Orthorhombic BaLaNiO4 from first principles

The starting structure is that of SrLaVO4 (Cmcm), with V replaced by Ni, and Sr replaced by Ba.

Method
VASP relaxed the atoms and the lattice in PBE+U, with PBE PAW potentials (O, Ni_pv, Ba_sv_GW, La), a 520 eV cutoff, Gaussian smearing of 0.05 eV, U = 6.2 eV on Ni d and 5×5×4 k-points along the computed cell's own vectors. r2SCAN was run once at that geometry, with no U, from the same starting spins. The spins are collinear and spin–orbit coupling is left out, so no moment has an orbital part. An atom's moment is the part within a sphere round it, so the atoms' moments needn't add up to the cell's. In a test, such moments on V to Ni lay typically 0.2 to 0.4 μB from measured ordered moments. In a test, a search of spin orders like the one below ended with antiparallel spins for three in four known antiferromagnets, and with parallel ones for seven in eight ferromagnets.

Computing times, on virtual CPUs of a shared server
Method | k-points | Work | Runs | Total CPU time
PBE+U (VASP) | 5×5×4 | 1 cell of 14 atoms, relaxed | 14 | 11 h
r2SCAN (VASP) | 5×5×4 | 1 cell of 14 atoms, fixed geometry | 1 | 48 min
A total includes any relaxation, mostly from another method's geometry, and further runs for band edges, spin states, other properties or references, whose cells and meshes can differ.

A machine-learned potential finds that the relaxed structure, once disturbed, distorts and gains about 5 meV per atom or more. In a metal, r2SCAN tends to overstate moments. The PBE+U formation energy is against the pure elements, each relaxed by the same method but with no U on Ni. It includes the fitted corrections of Wang et al. (2021) that the Materials Project uses: −0.687 eV for each O and −2.541 eV for each Ni. In a test on known compounds, such values lay typically 0.05 eV per atom from measured enthalpies, and over 0.18 in one case of ten. It doesn't show whether the crystal is stable against other compounds.

Structure
The crystal is orthorhombic, Cmcm (No. 63), with a = 5.544 Å, b = 12.809 Å, c = 5.592 Å. These and the sites are of the conventional cell, and the computed one has 14 atoms.

Element | Site | Position | Spin moment in PBE+U (μB) | Spin moment in r2SCAN (μB)
O | 4c | 0, 0.4297, 1/4 | −0.02 | 0.00
O | 4c | 0, 0.0958, 1/4 | −0.15 | −0.03
O | 8d | 1/4, 1/4, 0 | −0.12 | −0.03
Ni | 4c | 0, 0.2509, 1/4 | 1.47 | 1.09
Ba | 4c | 0, 0.1027, 3/4 | −0.01 | 0.00
La | 4c | 0, 0.6166, 1/4 | 0.01 | 0.00

Results
Net spin moment of the 14-atom cell: PBE+U gives 2.00 μB, r2SCAN gives 2.00 μB
Formation energy: PBE+U gives −2.608 eV/atom
Volume: PBE+U gives 14.18 Å³ per atom

In PBE+U the state given has parallel spins, and no gap or one of under 0.1 eV. Its spins started with sizes of 1 μB on Ni. The crystal was first relaxed from a start with parallel spins, and two other patterns of signs were then tried at that geometry. The first state is the one given. The nearest other had antiparallel spins that cancel, and lay 9 meV per atom of Ni above it. So small a difference leaves the true order open. The relaxation kept the symmetry of the atoms and their starting spins. Any distortions of under 0.02 Å were then averaged out.